Trigonal Co3AsO8 from first principles

The starting structure is a calculated one, made by putting other elements into a structure from the Materials Project or the Crystallography Open Database and relaxing it with the learned potential PET-OMat.

The geometry is from r2SCAN (VASP, 520 eV cutoff) under symmetry constraints. Single-point runs followed with r2SCAN-L (VASP). Values from PBEsol (Quantum ESPRESSO) and the machine-learned potential PET-OMat-S follow a separate relaxation.

Computing times, on virtual CPUs of a shared Intel Xeon server
Method | k-points | One run
r2SCAN (VASP) | 7×7×7 | not given
r2SCAN (GPAW) | 7×7×7 | 11 min on 8 CPUs
PBEsol (Quantum ESPRESSO) | 7×7×7 | not given
r2SCAN-L (VASP) | 7×7×7 | not given
PET-OMat-S | n/a | under 1 s on 1 CPU
PBEsol+DMFT (w2dynamics) | 8×8×8 | not given
One run is the wall time to compute the 12-atom cell from scratch, at fixed geometry with those k-points, plus any analysis of its bands, orbitals and charges, which differs between methods. DMFT's k-points and times are for primitive cells, which can have fewer atoms, and one run covers its bands and all the iterations of its loop.

r2SCAN often misses the gap of magnetic compounds like this one. r2SCAN-L is an orbital-free form of r2SCAN, which takes the density's Laplacian in place of the kinetic energy density. The density of states is a broadened average over interpolated bands, and can be 20% or more from the value at the Fermi level itself. Bulk Co3AsO8 was computed with parallel spins. At its relaxed geometry under PBEsol, the lower of two antiparallel starts ends within 15 meV per magnetic atom, so the true order is left open. A review of the runs doubts the density of states from r2SCAN (VASP) and r2SCAN-L (VASP), as the average over energy may be far from the value at the Fermi level itself, and can even change the other way.

Trigonal, R-3m (No. 166, hexagonal axes), with a = 5.596 Å, c = 13.699 Å
O 6c (0, 0, 0.2311), 18h (0.1488, 0.2976, 0.0853)
Co 9d (0, 1/2, 1/2)
As 3a (0, 0, 0)

At 0 K, PET-OMat-S finds no imaginary vibration at the zone centre.

Property | r2SCAN | PBEsol | PET-OMat-S | r2SCAN-L
Formation energy (eV/atom) | −1.156 | −1.067 | n/a | n/a
Spin moment per atom (μB) | 0.17 | 0.17 | n/a | 0.17
Volume per atom (Å³) | 10.32 | 10.34 | 10.64 | n/a
Bulk modulus (GPa) | n/a | n/a | 101 | n/a
Density of states within 0.4 eV of E_F (states/eV per atom) | 0.48 | 0.69 | n/a | 0.64

It has no band gap in r2SCAN, and the states at the Fermi level are mainly Co d. The hybrid HSE06 in the program VASP has no result, as it failed a test of convergence. Dynamical mean-field theory (PBEsol+DMFT in w2dynamics; U = 8.1 eV and J = 0.88 eV on Co d; a static U of 2 eV on As p and 8 eV on O p) describes the paramagnet at 600 K. Such results depend on U and J, and some true Mott insulators stay metals. The paramagnet is a metal whose quasiparticles are damped, so its mass enhancement is rough. It has a mass enhancement of 2.2 and no large unscreened d moment.